Computed properties of MoAsBr (P-6m2)

The starting structure is that of WSe2 (P6_3/mmc), with Se replaced by equal parts of As and Br and W replaced by Mo in one ordered arrangement.

How was it computed?
Structure relaxed by rev-vdW-DF2 in the program VASP.

Computing times, on virtual CPUs of a shared server
Method | k-points | One run
rev-vdW-DF2 (VASP) | 14×14×3 | not given
rSCAN (GPAW) | 14×14×3 | 3.9 min on 4 CPUs
One run is the wall time to compute the 6-atom cell from scratch, at fixed geometry with those k-points, plus any analysis of its bands, orbitals and charges, which differs between methods.

A machine-learned potential finds that this structure, once disturbed, distorts and gains at least 35 meV per atom. The density of states is a broadened average over interpolated bands, and can be 20% or more from the value at the Fermi level itself. The formation energy's elemental references include the Br2 molecule.

Where are the atoms?
The crystal is hexagonal (P-6m2). Its primitive cell in POSCAR format:
MoAsBr
1.0
3.1839 0 0
-1.5919 2.7573 0
0 0 13.5924
As Br Mo
2 2 2
Direct
0 0 0.6348
0 0 0.3652
0.3333 0.6667 0.1404
0.3333 0.6667 0.8596
0.3333 0.6667 0.5
0 0 0

What does the calculation predict?
Formation energy (eV/atom): rev-vdW-DF2 gives −0.069
Volume per atom (Å³): rev-vdW-DF2 gives 19.89
Density of states at E_F (states/eV per atom): rev-vdW-DF2 gives 0.95

It has no band gap in rev-vdW-DF2, and the states at the Fermi level are mainly Mo d.